Relaxed structures: YH3O3

Films of YH3O3 were cut with (0001) or (10-10) faces. Each has the bulk's composition, and bare surfaces. The in-plane lattice was held at the bulk's, and all atoms relaxed.

YH3O3 (P63/m), relaxed in HSE06 (VASP):
{"group": "P6_3/m", "cell": {"a": 6.295, "c": 3.517}, "sites": [["H", "6h", 0.1388, 0.8597, 0.25], ["O", "6h", 0.0859, 0.3972, 0.25], ["Y", "2d", "1/3", "2/3", 0.75]]}

YH3O3 (P63/m), relaxed in LDA (SIESTA):
{"group": "P6_3/m", "cell": {"a": 6.114, "c": 3.444}, "sites": [["H", "6h", 0.1221, 0.8457, 0.25], ["O", "6h", 0.0831, 0.3904, 0.25], ["Y", "2d", "1/3", "2/3", 0.75]]}

The (0001) surface of YH3O3 (P63/m), 8.7 Å film, relaxed in HSE06 (VASP):
35
Lattice="6.2947 0 0 -3.1474 5.4514 0 0 0 19.9796" pbc="T T F"
H 4.33 0.823 5.722
H 1.695 1.29 5.722
H 3.417 3.338 5.722
O 3.808 0.249 6.285
O 1.458 2.029 6.285
O 4.175 3.174 6.285
Y 0 3.634 6.664
H -0.067 1.431 8.112
H 1.942 4.678 8.112
H -1.875 4.794 8.112
Y 3.147 1.817 8.151
O -0.708 2.128 8.277
O 1.658 3.774 8.277
O -0.95 5.001 8.277
O 4 0.479 9.99
H 4.925 0.74 9.99
H 1.326 0.816 9.99
O 1.562 1.748 9.99
O 3.88 3.225 9.99
Y 0 3.634 9.99
H 3.191 3.895 9.99
O -0.708 2.128 11.703
O 1.658 3.774 11.703
O -0.95 5.001 11.703
Y 3.147 1.817 11.829
H -0.067 1.431 11.867
H 1.942 4.678 11.867
H -1.875 4.794 11.867
Y 0 3.634 13.315
O 3.808 0.249 13.694
O 1.458 2.029 13.694
O 4.175 3.174 13.694
H 4.33 0.823 14.258
H 1.695 1.29 14.258
H 3.417 3.338 14.258

The (0001) surface of YH3O3 (P63/m), 8.7 Å film, relaxed in PBEsol (Quantum ESPRESSO):
35
Lattice="6.2274 0 0 -3.1137 5.3931 0 0 0 19.9796" pbc="T T F"
H 4.262 0.912 5.805
H 1.773 1.246 5.805
H 3.307 3.235 5.805
O 3.743 0.27 6.311
O 1.476 2.017 6.311
O 4.122 3.106 6.311
Y 0 3.595 6.676
H -0.006 1.412 8.149
H -1.888 4.693 8.149
H 1.894 4.682 8.149
Y 3.114 1.798 8.171
O -0.689 2.088 8.294
O 1.65 3.753 8.294
O -0.962 4.946 8.294
O 3.968 0.471 9.99
H 1.341 0.77 9.99
H 4.89 0.777 9.99
O 1.538 1.722 9.99
O 3.836 3.201 9.99
Y 0 3.595 9.99
H 3.11 3.847 9.99
O -0.689 2.088 11.686
O 1.65 3.753 11.686
O -0.962 4.946 11.686
H -0.006 1.412 11.83
Y 3.114 1.798 11.809
H -1.888 4.693 11.83
H 1.894 4.682 11.83
Y 0 3.595 13.303
O 3.743 0.27 13.668
O 1.476 2.017 13.668
O 4.122 3.106 13.668
H 4.262 0.912 14.175
H 1.773 1.246 14.175
H 3.307 3.235 14.175

The (0001) surface of YH3O3 (P63/m), 8.7 Å film, relaxed in r2SCAN (VASP):
35
Lattice="6.2685 0 0 -3.1342 5.4286 0 0 0 19.9796" pbc="T T F"
H 4.327 0.86 5.736
H 1.715 1.251 5.736
H 3.36 3.318 5.736
O 3.81 0.26 6.281
O 1.454 2 6.281
O 4.139 3.169 6.281
Y 0 3.619 6.649
H -0.055 1.41 8.1
Y 3.134 1.81 8.147
H 1.94 4.676 8.1
H -1.886 4.771 8.1
O -0.703 2.106 8.269
O 1.662 3.767 8.269
O -0.959 4.984 8.269
O 3.988 0.469 9.99
H 4.919 0.726 9.99
H 1.303 0.806 9.99
O 1.546 1.74 9.99
O 3.868 3.219 9.99
Y 0 3.619 9.99
H 3.181 3.897 9.99
O -0.703 2.106 11.711
O 1.662 3.767 11.711
O -0.959 4.984 11.711
Y 3.134 1.81 11.833
H -0.055 1.41 11.879
H 1.94 4.676 11.879
H -1.886 4.771 11.879
Y 0 3.619 13.33
O 3.81 0.26 13.698
O 1.454 2 13.698
O 4.139 3.169 13.698
H 4.327 0.86 14.244
H 1.715 1.251 14.244
H 3.36 3.318 14.244

The (0001) surface of YH3O3 (P63/m), 8.7 Å film, relaxed in LDA (SIESTA):
35
Lattice="6.1143 0 0 -3.0572 5.2951 0 0 0 19.9796" pbc="T T F"
H 4.122 1.046 5.911
H 1.902 1.203 5.911
H 3.148 3.046 5.911
O 3.626 0.297 6.331
O 1.501 2.007 6.331
O 4.045 2.992 6.331
Y 0 3.53 6.693
H 0.074 1.366 8.224
Y 3.057 1.765 8.201
H -1.911 4.548 8.224
H 1.837 4.676 8.224
O -0.66 2.022 8.316
O 1.636 3.713 8.316
O -0.976 4.856 8.316
O 3.918 0.458 9.99
H 1.341 0.695 9.99
H 4.842 0.813 9.99
O 1.495 1.672 9.99
O 3.758 3.164 9.99
Y 0 3.53 9.99
H 2.989 3.787 9.99
O -0.66 2.022 11.664
O 1.636 3.713 11.664
O -0.976 4.856 11.664
H 0.074 1.366 11.756
Y 3.057 1.765 11.779
H -1.911 4.548 11.756
H 1.837 4.676 11.756
Y 0 3.53 13.287
O 3.626 0.297 13.649
O 1.501 2.007 13.649
O 4.045 2.992 13.649
H 4.122 1.046 14.069
H 1.902 1.203 14.069
H 3.148 3.046 14.069

The (10-10) surface of YH3O3 (P63/m), 10.8 Å film, relaxed in HSE06 (VASP):
28
Lattice="6.2947 0 0 0 3.5172 0 0 0 22.8779" pbc="T T F"
H 1.849 0.879 5.948
O 2.662 0.879 6.457
H 5.085 0.879 6.693
H 0.254 2.638 7.431
O 4.894 0.879 7.635
Y 3.176 2.638 7.898
O 0.85 2.638 8.184
O 2.528 0.879 9.365
Y 0.076 0.879 9.587
O 4.753 2.638 9.704
H 3.234 0.879 10.018
H 1.863 2.638 10.735
H 4.574 2.638 10.65
O 0.936 2.638 10.994
O 5.358 0.879 11.884
H 4.432 0.879 12.143
H 1.721 0.879 12.228
H 3.061 2.638 12.86
O 1.541 0.879 13.174
Y 6.218 2.638 13.291
O 3.767 2.638 13.513
O 5.444 0.879 14.694
Y 3.119 0.879 14.98
O 1.401 2.638 15.243
H 6.041 0.879 15.447
H 1.21 2.638 16.185
O 3.633 2.638 16.421
H 4.445 2.638 16.93

The (10-10) surface of YH3O3 (P63/m), 10.8 Å film, relaxed in PBEsol (Quantum ESPRESSO):
28
Lattice="6.2274 0 0 0 3.4877 0 0 0 22.8779" pbc="T T F"
H 1.799 0.872 6.039
O 2.647 0.872 6.502
H 4.985 0.872 6.701
H 0.198 2.616 7.494
O 4.86 0.872 7.661
Y 3.15 2.616 7.938
O 0.846 2.616 8.214
O 2.508 0.872 9.415
Y 0.087 0.872 9.612
O 4.704 2.616 9.724
H 3.252 0.872 10.039
H 1.869 2.616 10.719
H 4.548 2.616 10.685
O 0.944 2.616 11.018
O 5.284 0.872 11.86
H 1.68 0.872 12.193
H 4.359 0.872 12.158
H 2.975 2.616 12.839
O 1.524 0.872 13.154
Y 6.141 2.616 13.266
O 3.72 2.616 13.463
O 5.381 0.872 14.664
Y 3.078 0.872 14.94
O 1.368 2.616 15.217
H 6.03 0.872 15.384
H 1.242 2.616 16.177
O 3.581 2.616 16.376
H 4.428 2.616 16.838

The (10-10) surface of YH3O3 (P63/m), 10.8 Å film, relaxed in r2SCAN (VASP):
28
Lattice="6.2685 0 0 0 3.5293 0 0 0 22.8779" pbc="T T F"
H 1.794 0.882 5.999
O 2.633 0.882 6.471
H 5.071 0.882 6.689
H 0.233 2.647 7.444
O 4.88 0.882 7.636
Y 3.163 2.647 7.904
O 0.843 2.647 8.189
O 2.516 0.882 9.385
Y 0.079 0.882 9.598
O 4.728 2.647 9.71
H 3.228 0.882 10.037
H 1.872 2.647 10.747
H 4.541 2.647 10.658
O 0.943 2.647 11.008
O 5.326 0.882 11.869
H 4.396 0.882 12.131
H 1.728 0.882 12.22
H 3.041 2.647 12.841
O 1.54 0.882 13.168
Y 6.189 2.647 13.28
O 3.752 2.647 13.493
O 5.426 0.882 14.689
Y 3.105 0.882 14.974
O 1.388 2.647 15.242
H 6.036 0.882 15.434
H 1.198 2.647 16.188
O 3.635 2.647 16.407
H 4.474 2.647 16.879
